Tetragonal TaNiIr2 from first principles

This crystal was built from CrFeIr2 (I-4m2) by replacing Cr by Ta, then replacing Fe by Ni.

We optimised the atoms and lattice with plane-wave r2SCAN in our DFT code, keeping the symmetry. For comparison we relaxed it with the hybrid HSE06 (our DFT code), PBEsol (our DFT code) and the machine-learned potential MACE-MPA-0.

Computing times, on virtual CPUs of a shared AMD EPYC server
Method | k-points | One run
r2SCAN (our DFT code) | 13×13×13 | 64 s on 1 CPU
PBEsol (our DFT code) | 13×13×13 | 40 s on 1 CPU
r2SCAN+rVV10 (VASP) | 13×13×13 | not given
MS-B86bl (VASP) | 13×13×13 | not given
HSE06 (our DFT code) | 11×11×11 | 1.9 min on 8 CPUs
HSE12s (our DFT code) | 11×11×11 | 54 s on 8 CPUs
MACE-MPA-0 | n/a | under 1 s on 1 CPU
PBEsol+DMFT (w2dynamics) | 16×16×16 | not given
One run is the wall time to compute the 4-atom cell from scratch, at fixed geometry with those k-points, plus any analysis of its bands, orbitals and charges, which differs between methods. DMFT's k-points and times are for primitive cells, which can have fewer atoms, and one run covers its bands and all the iterations of its loop.

The properties listed below are for a state with no moment on Ni. The Fermi velocity is from interpolated bands, which at times puts it 10 to 20% too low. HSE06 tends to make a metal's bands too wide and its moments too large, so a GGA is often nearer to measurement. The density of states is a broadened average over interpolated bands, and can be 20% or more from the value at the Fermi level itself.

Property | r2SCAN | HSE06 | PBEsol | MACE-MPA-0
Formation energy (eV/atom) | −0.445 | −0.471 | −0.421 | −0.468
Volume per atom (Å³) | 14.11 | 14.00 | 13.95 | 14.35
Bulk modulus (GPa) | n/a | n/a | 308 | 306
Density of states at E_F (states/eV per atom) | 1.14 | 0.82 | 1.19 | n/a
Shear modulus (GPa) | n/a | n/a | 134 | 139
Debye temperature from elasticity (K) | n/a | n/a | 372 | 380
Highest phonon at Γ (cm⁻¹) | 196 | 195 | 197 | 183
Mean Fermi velocity (10⁵ m/s) | 2.1 | 2.7 | 2.0 | n/a

It has no band gap in r2SCAN, and the states at the Fermi level are mainly Ir d and Ni d. It has none in HSE06 or HSE12s either. Dynamical mean-field theory (PBEsol+DMFT in w2dynamics; U = 8.5 eV and J = 0.93 eV on Ni d) describes the paramagnet at 600 K. Such results depend on U and J. The paramagnet is a Fermi liquid. It has a mass enhancement of 1.2 and no large unscreened d moment.

At 0 K, r2SCAN finds no imaginary vibration at the zone centre.

data_TaNiIr2
_symmetry_space_group_name_H-M 'I-4m2'
_symmetry_Int_Tables_number 119
_cell_length_a 3.784
_cell_length_b 3.784
_cell_length_c 7.881
_cell_angle_alpha 90
_cell_angle_beta 90
_cell_angle_gamma 90
loop_
_atom_site_label
_atom_site_fract_x
_atom_site_fract_y
_atom_site_fract_z
Ta1 0 0 0
Ni1 0.5 0 0.25
Ir1 0 0 0.5
Ir2 0 0.5 0.25